Relaxed structures: Si4GeC3

One point defect at a time was put into Si4GeC3: Ge vacancy; Ge-on-Si antisite. The perfect cell has 32 atoms. Its lattice was held, and the atoms relaxed.

A neutral Ge vacancy in Si4GeC3 (P-43m), 32-atom cell, relaxed in PBE (GPAW):
{"group": "I-43m", "cell": {"a": 9.398}, "sites": [["C", "24g", 0.002, 0.2457, 0.2457], ["Ge", "6b", 0, 0, 0.5], ["Si", "8c", 0.1292, 0.1292, 0.8708], ["Si", "24g", 0.1384, 0.3604, 0.6396]]}

A neutral Ge-on-Si antisite in Si4GeC3 (P-43m), 32-atom cell, relaxed in PBE (GPAW):
{"group": "R3m", "cell": {"a": 13.29, "c": 8.139}, "sites": [["C", "9b", 0.0833, 0.1665, 0.1658], ["C", "9b", 0.1743, 0.0871, 0.8358], ["C", "18c", 0.0838, 0.4164, 0.1668], ["Ge", "3a", 0, 0, 0.493], ["Ge", "3a", 0, 0, 0.771], ["Ge", "9b", 0.0011, 0.5006, 0.5008], ["Si", "9b", 0, 0.5, 0.7734], ["Si", "9b", 0.0915, 0.183, 0.4085], ["Si", "9b", 0.1528, 0.0764, 0.076], ["Si", "18c", 0.0897, 0.4074, 0.4091]]}
